Relaxed structures: Ta2O5

The amount of N in Ta2O5 was varied, by putting it in place of one O atom (site 2 of 3) in cells of 28 and 14 atoms. In each cell the atoms and the lattice relaxed.

N substituting for O (site 2 of 3) in Ta2O5 (C2/c), 5% N, spin-polarized, relaxed in PBEsol (VASP):
28
Lattice="6.4598 2.4367 0.0594 -1.3406 4.8732 5.3613 -1.341 -4.8728 5.3608" pbc="T T T"
O -0.337 0.499 1.36
Ta 1.453 1.187 1.474
O 3.3 2.093 2.028
O 0.795 2.697 2.578
O 4.312 -0.257 2.829
O 1.804 0.333 3.367
N -1.007 -0.466 4.03
Ta 3.635 1.237 3.965
Ta 0.807 -1.211 4.142
Ta 0.788 3.69 4.14
O 2.673 -2.097 4.73
O 2.608 2.783 4.715
O 0.136 -2.697 5.269
O 0.119 2.192 5.264
O 3.654 0.267 5.539
O 3.655 5.123 5.515
O 1.16 -0.344 6.074
O 1.14 4.533 6.069
Ta 2.989 3.631 6.629
Ta 2.992 -1.259 6.651
O 4.786 2.941 6.743
Ta 0.119 1.185 6.807
O 1.96 2.092 7.39
O -0.545 2.692 7.928
O 2.985 -0.253 8.201
O 0.469 0.352 8.749
Ta 2.331 1.244 9.314
O -2.346 -0.504 9.381

N substituting for O (site 2 of 3) in Ta2O5 (C2/c), 10% N, spin-polarized, relaxed in PBEsol (VASP):
14
Lattice="0 4.8746 0 -1.3343 0 5.3579 6.5064 -2.4373 0.079" pbc="T T T"
O 5.023 0.253 0.175
O 2.52 -0.34 0.72
Ta 4.368 -1.26 1.287
O -0.334 0.511 1.339
Ta 1.472 1.178 1.471
O 3.319 2.098 2.037
O 0.816 2.69 2.583
O 4.349 -0.25 2.835
O 1.825 0.338 3.372
Ta 3.684 1.244 3.964
N -1.001 4.394 4.018
Ta 0.821 3.681 4.152
O 2.68 2.775 4.744
O 0.156 2.187 5.28
